Relaxed structures: Ag

The amount of Li in Ag was varied, by putting it in place of one Ag atom in cells of 27, 16 and 8 atoms. In each cell the atoms and the lattice relaxed.

Li substituting for Ag in Ag (Fm-3m), 3.7% Li, relaxed in PBE (Quantum ESPRESSO):
{"group": "Fm-3m", "cell": {"a": 12.419}, "sites": [["Ag", "24e", 0, 0, 0.3328], ["Ag", "32f", 0.1667, 0.1667, 0.3333], ["Ag", "48h", 0, 0.1656, 0.1656], ["Li", "4a", 0, 0, 0]]}

Li substituting for Ag in Ag (Fm-3m), 3.7% Li, relaxed in PBEsol (VASP):
{"group": "Fm-3m", "cell": {"a": 12.133}, "sites": [["Ag", "24e", 0, 0, 0.3329], ["Ag", "32f", 0.1668, 0.1668, 0.3332], ["Ag", "48h", 0, 0.1657, 0.1657], ["Li", "4a", 0, 0, 0]]}

Li substituting for Ag in Ag (Fm-3m), 6.25% Li, relaxed in PBE (Quantum ESPRESSO):
{"group": "Im-3m", "cell": {"a": 8.27}, "sites": [["Ag", "6b", 0, 0, 0.5], ["Ag", "24h", 0, 0.2484, 0.2484], ["Li", "2a", 0, 0, 0]]}

Li substituting for Ag in Ag (Fm-3m), 6.25% Li, relaxed in PBEsol (VASP):
{"group": "Im-3m", "cell": {"a": 8.081}, "sites": [["Ag", "6b", 0, 0, 0.5], ["Ag", "24h", 0, 0.2487, 0.2487], ["Li", "2a", 0, 0, 0]]}

Li substituting for Ag in Ag (Fm-3m), 12.5% Li, relaxed in PBE (Quantum ESPRESSO):
{"group": "Fm-3m", "cell": {"a": 8.25}, "sites": [["Ag", "4b", 0, 0, 0.5], ["Ag", "24d", 0, 0.25, 0.25], ["Li", "4a", 0, 0, 0]]}

Li substituting for Ag in Ag (Fm-3m), 12.5% Li, relaxed in PBEsol (VASP):
{"group": "Fm-3m", "cell": {"a": 8.064}, "sites": [["Ag", "4b", 0, 0, 0.5], ["Ag", "24d", 0, 0.25, 0.25], ["Li", "4a", 0, 0, 0]]}

Li substituting for Ag in Ag (Fm-3m), 12.5% Li, relaxed in rSCAN (VASP):
{"group": "Fm-3m", "cell": {"a": 8.153}, "sites": [["Ag", "4b", 0, 0, 0.5], ["Ag", "24d", 0, 0.25, 0.25], ["Li", "4a", 0, 0, 0]]}
